Triclinic Li3Co3AgO6 from first principles

The starting structure is that of Li4Cu3O6 (Cm), with Cu replaced by Co, and the Li on one of its sites replaced by Ag.

VASP relaxed the atoms and the lattice in PBE+U, with PBE PAW potentials (Li_sv, O, Co, Ag), a 520 eV cutoff, Gaussian smearing of 0.05 eV, U = 3.32 eV on Co d and 4×4×3 k-points along the computed cell's own vectors. r2SCAN was run once at that geometry, with no U, from the same starting spins. The spins are collinear and spin–orbit coupling is left out, so no moment has an orbital part. An atom's moment is the part within a sphere round it, so the atoms' moments needn't add up to the cell's. In a test, such moments on V to Ni lay typically 0.2 to 0.4 μB from measured ordered moments. In a test, a search of spin orders like the one below ended with antiparallel spins for three in four known antiferromagnets, and with parallel ones for seven in eight ferromagnets.

Computing times, on virtual CPUs of a shared Intel Xeon server
Method | k-points | Work | Runs | Total CPU time
PBE+U (VASP) | 4×4×3 | 1 cell of 26 atoms, relaxed | 27 | 70 h
r2SCAN (VASP) | 4×4×3 | 1 cell of 26 atoms, fixed geometry | 1 | 13 h
A total includes any relaxation, mostly from another method's geometry, and further runs for band edges, spin states, other properties or references, whose cells and meshes can differ.

The atoms moved far, or the cell changed much in shape, as it relaxed. So its bonds may not be those of the starting structure. The relaxed crystal lies within 0.1 Å of the higher symmetry Cm. In a test of crystals so near a higher symmetry, about one in twenty had stopped over 1 meV per atom short of its minimum. The PBE+U formation energy is against the pure elements, each relaxed by the same method but with no U on Co. It includes the fitted corrections of Wang et al. (2021) that the Materials Project uses: −0.687 eV for each O and −1.638 eV for each Co. In a test on known compounds, such values lay typically 0.05 eV per atom from measured enthalpies, and over 0.18 in one case of ten. It doesn't show whether the crystal is stable against other compounds.

Property | Method and value
Net spin moment of the 26-atom cell | PBE+U gives 0.00 μB, r2SCAN gives 2.00 μB
Formation energy | PBE+U gives −1.463 eV/atom
Volume | PBE+U gives 11.81 Å³ per atom

In PBE+U the state given has antiparallel spins that cancel, and a gap at the computed k-points. Its spins started with sizes of 0.6 μB on Co. The crystal was first relaxed from a start with parallel spins, and two other patterns of signs were then tried at that geometry. The lower lay 7 meV per atom of Co below the first state, so it was relaxed in its turn and is the one given. The first had parallel spins, with a net moment of 12.00 μB for this cell. So small a difference leaves the true order open. The relaxation kept the symmetry of the atoms and their starting spins. Any distortions of under 0.02 Å were then averaged out. The crystal started in the space group Cm and ended in P1. That change may belong to this one state at 0 K, and need not be seen in a sample. r2SCAN reached another spin state than PBE+U did.

The crystal is triclinic (P1). Its 26-atom cell in extended XYZ format, in Å:
26
Lattice="5.1565 -4.1468 0.2831 5.1353 4.1205 0.2861 -3.0747 0.0105 7.0484" pbc="T T T"
Li 0.468 1.414 4.059
Li 0.504 -0.003 6.337
Li 0.468 -1.427 4.059
Li 5.543 1.321 6.599
Li 5.681 -0.033 4.251
Li 5.54 -1.353 6.588
O 1.716 1.482 5.8
O -0.898 0.005 4.963
O 3.189 2.697 1.138
O 4.252 1.482 5.122
O 3.219 0 1.17
O 4.276 -1.496 5.071
O 1.757 -0.003 3.21
O 1.741 -1.483 5.81
O 6.465 1.412 3.055
O 6.898 -0.015 5.885
O 6.479 -1.449 3.053
O 3.205 -2.694 1.142
Co 2.998 2.767 5.451
Co 2.39 1.367 2.071
Co 2.947 -0.011 5.017
Co 2.396 -1.37 2.073
Co 3.021 -2.773 5.429
Co 7.429 -0.015 2.199
Ag 5.353 1.469 1.03
Ag 5.361 -1.492 1.038

Spin moments in μB, in the same order of atoms:
PBE+U: 0.00 0.00 0.00 0.00 0.00 0.00 −0.01 0.00 0.04 −0.02 0.04 −0.09 0.00 −0.07 0.04 0.00 0.04 0.04 1.84 1.81 −2.68 1.82 −1.85 −0.99 0.02 0.01
r2SCAN: 0.00 0.00 0.00 0.00 0.00 0.00 0.06 0.00 0.03 0.11 0.08 −0.05 0.02 −0.06 0.02 0.00 0.12 0.13 1.73 1.68 −1.00 1.67 −1.71 −0.88 0.01 0.02